Relaxed structures: MgO

Films of MgO with (110) faces were cut to different thicknesses. Each has the bulk's composition, and bare surfaces. The in-plane lattice was held at the bulk's, and all atoms relaxed.

The (110) surface of MgO (F-43m), 6.4 Å film, relaxed in LDA (VASP):
8
Lattice="4.5242 0 0 0 3.1991 0 0 0 17.7974" pbc="T T F"
O 1.205 0 6.545
Mg 2.146 1.6 6.654
Mg 0.015 0 8.062
O 3.42 1.6 8.101
O 1.158 0 9.697
Mg 2.277 1.6 9.735
Mg 4.408 0 11.144
O 3.467 1.6 11.252

The (110) surface of MgO (F-43m), 8.0 Å film, relaxed in LDA (VASP):
10
Lattice="4.5242 0 0 0 3.1991 0 0 0 19.3966" pbc="T T F"
O 1.2 0 6.545
Mg 2.142 1.6 6.645
Mg 0.014 0 8.072
O 3.419 1.6 8.093
O 1.14 0 9.698
Mg 2.276 1.6 9.698
Mg 0.014 0 11.325
O 3.419 1.6 11.303
Mg 2.142 1.6 12.751
O 1.2 0 12.851

The (110) surface of MgO (F-43m), 9.6 Å film, relaxed in LDA (VASP):
12
Lattice="4.5242 0 0 0 3.1991 0 0 0 20.9957" pbc="T T F"
O 1.198 0 6.544
Mg 2.139 1.6 6.647
Mg 0.011 0 8.068
O 3.416 1.6 8.096
O 1.141 0 9.692
Mg 2.275 1.6 9.708
Mg 0.013 0 11.288
O 3.403 1.6 11.303
O 1.154 0 12.9
Mg 2.273 1.6 12.928
Mg 4.401 0 14.348
O 3.46 1.6 14.452

The (110) surface of MgO (F-43m), 11.2 Å film, relaxed in LDA (VASP):
14
Lattice="4.5242 0 0 0 3.1991 0 0 0 22.5949" pbc="T T F"
O 1.196 0 6.543
Mg 2.137 1.6 6.645
Mg 0.009 0 8.068
O 3.414 1.6 8.093
O 1.138 0 9.694
Mg 2.272 1.6 9.703
Mg 0.013 0 11.297
O 3.405 1.6 11.297
O 1.138 0 12.901
Mg 2.272 1.6 12.892
Mg 0.009 0 14.527
O 3.414 1.6 14.502
Mg 2.137 1.6 15.95
O 1.196 0 16.052
